Relaxed structures from a DFT study of Ca on C's site in SiC (F-43m); Ca relaxed off the site

They can include metastable forms, forms that only their symmetry keeps from distorting, and reference structures, such as a clean host or a free molecule. Many lattices were held, and may come from another functional.

A supercell with the defect (31 C, 1 Ca and 32 Si atoms, charge +3, net moment 1 μB), relaxed in r2SCAN:
64
Lattice="0 8.7081 0 -8.7081 0 0 0 0 8.7081" pbc="T T T"
Si -0.212 0.002 0
Si -0.014 4.377 0.001
Si -6.549 6.542 0.021
Ca -6.674 1.09 1.087
C -3.247 1.09 1.088
C -5.404 3.286 1.071
C -1.138 3.297 1.054
C -7.624 5.444 1.088
C -3.243 5.444 1.088
C -5.404 7.602 1.105
C -1.138 7.591 1.122
Si -4.282 2.185 2.182
Si -0.212 2.178 2.176
Si -6.549 4.346 2.154
Si -2.178 4.365 2.181
Si -4.295 6.468 2.198
Si -0.014 6.512 2.174
Si -2.203 8.683 2.204
Si -6.062 8.143 2.743
C -7.63 3.191 3.188
C -5.404 1.073 3.284
C -1.138 1.056 3.295
C -3.257 3.273 3.271
C -5.459 5.417 3.266
C -1.089 5.434 3.262
C -7.663 7.577 3.31
C -3.264 7.595 3.291
Si -6.549 2.157 4.344
Si -0.024 4.327 4.324
Si -0.014 0.004 4.375
Si -2.178 2.184 4.362
Si -4.344 4.356 4.353
Si -6.54 6.464 4.423
Si -2.161 6.517 4.37
Si -4.296 8.689 4.418
C -7.624 1.09 5.442
C -3.243 1.09 5.442
C -5.459 3.268 5.414
C -1.089 3.264 5.431
C -7.667 5.444 5.442
C -3.268 5.444 5.442
C -5.459 7.621 5.47
C -1.089 7.625 5.453
Si -6.549 0.024 6.54
Si -4.295 2.2 6.466
Si -0.014 2.177 6.509
Si -6.54 4.425 6.462
Si -2.161 4.372 6.514
Si -4.344 6.533 6.531
Si -2.178 8.705 6.522
Si -0.024 6.562 6.56
C -5.404 1.107 7.6
C -1.138 1.124 7.589
C -7.663 3.312 7.575
C -3.264 3.294 7.593
C -5.459 5.472 7.618
C -1.089 5.455 7.622
C -3.257 7.615 7.613
C -7.63 7.698 7.696
Si -6.061 2.746 8.141
Si -2.203 2.206 8.68
Si -4.295 4.421 8.686
Si -2.178 6.524 8.703
Si -4.282 8.704 8.702

A supercell with the defect (107 C, 1 Ca and 108 Si atoms, charge +3, net moment 1 μB), relaxed in r2SCAN:
216
Lattice="0 13.0622 0 -13.0622 0 0 0 0 13.0622" pbc="T T T"
Si -0.217 0.002 0.003
Si -0.005 8.708 0.002
Si -10.893 10.882 0.026
Si -2.21 10.862 0.002
Ca -11.013 1.092 1.085
C -7.583 1.089 1.089
C -3.277 1.088 1.089
C -9.744 3.286 1.064
C -5.438 3.274 1.088
C -1.148 3.296 1.053
C -11.975 5.44 1.077
C -7.591 5.472 1.097
C -3.278 5.456 1.083
C -9.797 7.62 1.089
C -5.435 7.62 1.089
C -1.089 7.619 1.089
C -11.975 9.799 1.101
C -7.592 9.768 1.081
C -3.278 9.783 1.095
C -1.147 11.942 1.126
C -9.745 11.954 1.113
C -5.438 11.965 1.089
Si -8.619 2.182 2.181
Si -4.357 2.181 2.181
Si -0.217 2.174 2.175
Si -10.893 4.357 2.151
Si -6.511 4.366 2.18
Si -2.21 4.377 2.176
Si -8.709 6.535 2.181
Si -4.354 6.536 2.179
Si -0.005 6.531 2.175
Si -10.89 8.695 2.181
Si -6.514 8.686 2.186
Si -2.184 8.699 2.181
Si -8.621 10.813 2.2
Si -4.362 10.867 2.186
Si -0.022 10.856 2.182
Si -2.234 13.039 2.2
Si -6.497 13.051 2.189
Si -10.416 12.492 2.747
C -11.975 3.18 3.18
C -9.746 1.064 3.286
C -5.438 1.088 3.275
C -1.147 1.052 3.297
C -7.606 3.273 3.273
C -3.27 3.266 3.267
C -9.804 5.425 3.252
C -5.439 5.445 3.27
C -1.088 5.432 3.255
C -11.977 7.614 3.267
C -7.62 7.611 3.27
C -3.264 7.612 3.269
C -9.791 9.778 3.279
C -5.442 9.779 3.274
C -1.097 9.787 3.275
C -12.011 11.91 3.33
C -7.584 11.958 3.281
C -3.293 11.955 3.284
Si -0.014 4.33 4.331
Si -10.889 6.522 4.349
Si -10.893 2.151 4.357
Si -6.511 2.18 4.366
Si -2.21 2.175 4.377
Si -8.713 4.354 4.354
Si -4.354 4.359 4.358
Si -6.528 6.527 4.36
Si -2.179 6.524 4.356
Si -8.694 8.686 4.374
Si -4.349 8.696 4.363
Si -0.014 8.689 4.359
Si -6.506 10.861 4.379
Si -2.188 10.874 4.365
Si -8.621 13.04 4.427
Si -4.362 13.054 4.372
Si -0.022 13.057 4.383
Si -10.889 10.787 4.452
C -11.975 1.076 5.44
C -9.805 3.252 5.425
C -5.439 3.269 5.446
C -1.088 3.254 5.433
C -11.976 5.42 5.42
C -7.624 5.438 5.439
C -3.264 5.44 5.44
C -9.802 7.61 5.445
C -5.443 7.614 5.446
C -1.093 7.61 5.444
C -7.592 1.097 5.472
C -3.278 1.082 5.456
C -11.997 9.756 5.483
C -7.617 9.787 5.453
C -3.267 9.788 5.451
C -9.791 11.961 5.461
C -5.442 11.965 5.46
C -1.097 11.965 5.453
Si -8.71 2.181 6.535
Si -4.354 2.179 6.536
Si -0.005 2.175 6.532
Si -10.889 4.349 6.522
Si -6.528 4.36 6.527
Si -2.178 4.356 6.525
Si -8.705 6.53 6.529
Si -4.351 6.531 6.531
Si -0.006 6.523 6.523
Si -6.523 8.7 6.539
Si -2.179 8.703 6.537
Si -4.349 10.877 6.543
Si -10.89 13.058 6.545
Si -2.184 13.058 6.541
Si -10.884 8.688 6.552
Si -8.694 10.866 6.554
Si -0.014 10.881 6.551
Si -6.514 13.054 6.554
C -9.797 1.088 7.62
C -5.435 1.089 7.62
C -1.089 1.088 7.62
C -11.977 3.266 7.614
C -7.62 3.27 7.611
C -3.264 3.268 7.612
C -9.802 5.444 7.61
C -5.442 5.446 7.614
C -1.093 5.443 7.611
C -11.981 7.619 7.62
C -7.622 7.62 7.62
C -3.266 7.619 7.62
C -9.802 9.795 7.63
C -5.443 9.794 7.626
C -1.093 9.795 7.63
C -11.977 11.973 7.626
C -7.62 11.97 7.628
C -3.264 11.97 7.628
Si -0.005 0.002 8.708
Si -10.89 2.181 8.694
Si -6.514 2.186 8.685
Si -2.184 2.181 8.699
Si -8.694 4.374 8.685
Si -4.349 4.363 8.696
Si -0.014 4.359 8.69
Si -6.523 6.54 8.7
Si -2.179 6.536 8.703
Si -10.884 6.552 8.688
Si -8.705 8.71 8.71
Si -4.351 8.709 8.709
Si -0.006 8.717 8.717
Si -10.889 10.891 8.718
Si -6.528 10.88 8.713
Si -2.178 10.884 8.715
Si -8.709 13.059 8.704
Si -4.354 13.06 8.704
C -11.975 1.101 9.8
C -7.591 1.08 9.768
C -3.278 1.095 9.783
C -9.79 3.278 9.778
C -5.441 3.274 9.779
C -1.097 3.274 9.788
C -11.996 5.483 9.757
C -7.616 5.453 9.787
C -3.267 5.45 9.789
C -9.802 7.63 9.795
C -5.442 7.625 9.794
C -1.093 7.629 9.796
C -11.976 9.819 9.82
C -7.624 9.801 9.801
C -3.264 9.799 9.8
C -9.804 11.987 9.814
C -5.439 11.97 9.794
C -1.088 11.985 9.807
Si -8.62 2.2 10.812
Si -10.888 4.452 10.788
Si -10.893 0.026 10.882
Si -2.21 0.001 10.863
Si -4.361 2.186 10.867
Si -0.021 2.182 10.857
Si -6.506 4.379 10.86
Si -2.188 4.365 10.875
Si -4.349 6.543 10.876
Si -0.014 6.55 10.881
Si -8.694 6.554 10.865
Si -10.889 8.718 10.89
Si -6.528 8.713 10.879
Si -2.178 8.715 10.884
Si -8.713 10.885 10.885
Si -4.354 10.881 10.881
Si -0.014 10.909 10.909
Si -6.511 13.06 10.873
C -1.148 1.124 11.944
C -12.009 3.327 11.912
C -9.744 1.114 11.953
C -5.438 1.089 11.965
C -7.584 3.281 11.958
C -3.292 3.284 11.956
C -9.79 5.461 11.962
C -5.441 5.46 11.966
C -1.097 5.451 11.965
C -11.977 7.625 11.973
C -7.62 7.628 11.97
C -3.264 7.627 11.971
C -9.805 9.814 11.987
C -5.439 9.794 11.97
C -1.088 9.807 11.986
C -7.606 11.966 11.966
C -3.27 11.973 11.974
C -11.975 12.06 12.059
Si -10.409 2.752 12.487
Si -2.234 2.2 13.04
Si -8.62 4.428 13.04
Si -6.496 2.189 13.051
Si -4.361 4.372 13.053
Si -0.021 4.382 13.058
Si -10.89 6.545 13.059
Si -2.184 6.541 13.058
Si -6.514 6.554 13.054
Si -8.71 8.705 13.059
Si -4.354 8.704 13.06
Si -6.511 10.874 13.059
Si -8.619 13.058 13.057
Si -4.357 13.058 13.058

A supercell with the defect (31 C, 1 Ca and 32 Si atoms, charge +3, net moment 1 μB), relaxed in HSE06 with r2SCAN's correction to the forces for the k-mesh:
64
Lattice="0 8.6873 0 -8.6873 0 0 0 0 8.6873" pbc="T T T"
Si -0.209 0.01 0.009
Si -0.009 4.366 0.001
Si -6.529 6.527 0.021
Ca -6.644 1.085 1.087
C -3.236 1.085 1.087
C -5.387 3.275 1.067
C -1.132 3.286 1.051
C -7.603 5.429 1.087
C -3.23 5.429 1.087
C -5.387 7.582 1.107
C -1.132 7.571 1.123
Si -6.529 4.334 2.149
Si -4.266 2.179 2.177
Si -0.209 2.163 2.161
Si -2.167 4.352 2.176
Si -4.278 6.449 2.191
Si -0.009 6.495 2.169
Si -2.196 8.659 2.2
Si -6.044 8.124 2.736
C -7.611 3.174 3.176
C -1.132 1.049 3.288
C -5.387 1.065 3.277
C -3.246 3.264 3.265
C -5.445 5.404 3.259
C -1.084 5.418 3.255
C -7.64 7.554 3.305
C -3.258 7.573 3.286
Si -6.529 2.15 4.332
Si -4.331 4.345 4.343
Si -0.019 4.312 4.31
Si -0.009 0.002 4.364
Si -2.167 2.178 4.35
Si -6.525 6.444 4.415
Si -2.152 6.5 4.359
Si -4.278 8.668 4.411
C -7.603 1.085 5.431
C -3.23 1.085 5.431
C -5.445 3.257 5.406
C -1.084 3.254 5.419
C -7.652 5.429 5.431
C -3.259 5.429 5.431
C -1.084 7.604 5.442
C -5.445 7.6 5.455
Si -4.278 2.193 6.447
Si -6.525 4.417 6.443
Si -6.529 0.023 6.525
Si -0.009 2.171 6.493
Si -2.152 4.361 6.498
Si -4.331 6.516 6.515
Si -0.019 6.549 6.547
Si -2.167 8.683 6.507
C -5.387 1.105 7.584
C -1.132 1.121 7.573
C -7.64 3.303 7.556
C -3.258 3.284 7.575
C -1.084 5.44 7.606
C -5.445 5.453 7.602
C -3.246 7.594 7.596
C -7.611 7.683 7.685
Si -6.044 2.737 8.122
Si -2.196 2.202 8.658
Si -4.278 4.412 8.666
Si -2.167 6.509 8.682
Si -4.266 8.682 8.68

A supercell with the defect (31 C, 1 Ca and 32 Si atoms, charge +3, net moment 1 μB), relaxed in PBEsol with r2SCAN's correction to the forces for the k-mesh:
64
Lattice="0 8.7165 0 -8.7165 0 0 0 0 8.7165" pbc="T T T"
Si -0.009 4.382 0.001
Si -6.55 6.548 0.021
Ca -6.67 1.09 1.089
C -3.245 1.089 1.091
C -5.406 3.285 1.075
C -1.134 3.298 1.055
C -7.628 5.447 1.091
C -3.24 5.448 1.092
C -5.407 7.61 1.106
C -1.134 7.596 1.128
Si -4.283 2.186 2.184
Si -0.204 2.183 2.182
Si -6.549 4.35 2.158
Si -2.174 4.367 2.186
Si -4.295 6.473 2.199
Si -0.009 6.516 2.178
Si -2.201 8.69 2.207
Si -6.065 8.152 2.745
C -7.635 3.192 3.194
C -5.407 1.074 3.287
C -1.134 1.052 3.3
C -3.258 3.275 3.277
C -5.463 5.422 3.271
C -1.088 5.436 3.268
C -7.671 7.577 3.32
C -3.268 7.6 3.297
Si -6.55 2.159 4.348
Si -0.02 4.327 4.326
Si -0.009 0.002 4.38
Si -2.174 2.186 4.365
Si -4.346 4.36 4.358
Si -6.547 6.467 4.43
Si -2.159 6.522 4.374
Si -4.295 8.697 4.424
C -7.628 1.089 5.449
C -3.24 1.088 5.449
C -5.464 3.269 5.426
C -1.088 3.265 5.439
C -7.681 5.447 5.45
C -3.269 5.447 5.449
C -5.463 7.625 5.474
C -1.088 7.629 5.461
Si -6.549 0.023 6.547
Si -4.293 2.2 6.47
Si -0.009 2.179 6.515
Si -6.546 4.431 6.465
Si -2.159 4.376 6.521
Si -4.346 6.538 6.536
Si -2.174 8.711 6.53
Si -0.02 6.57 6.569
C -5.406 1.105 7.611
C -1.135 1.125 7.598
C -7.669 3.315 7.581
C -3.268 3.294 7.602
C -5.464 5.471 7.628
C -1.088 5.458 7.632
C -3.258 7.619 7.622
C -7.635 7.703 7.705
Si -6.062 2.749 8.148
Si -2.202 2.208 8.689
Si -4.293 4.426 8.697
Si -2.174 6.532 8.71
Si -4.283 8.712 8.711
Si -0.204 8.715 8.713
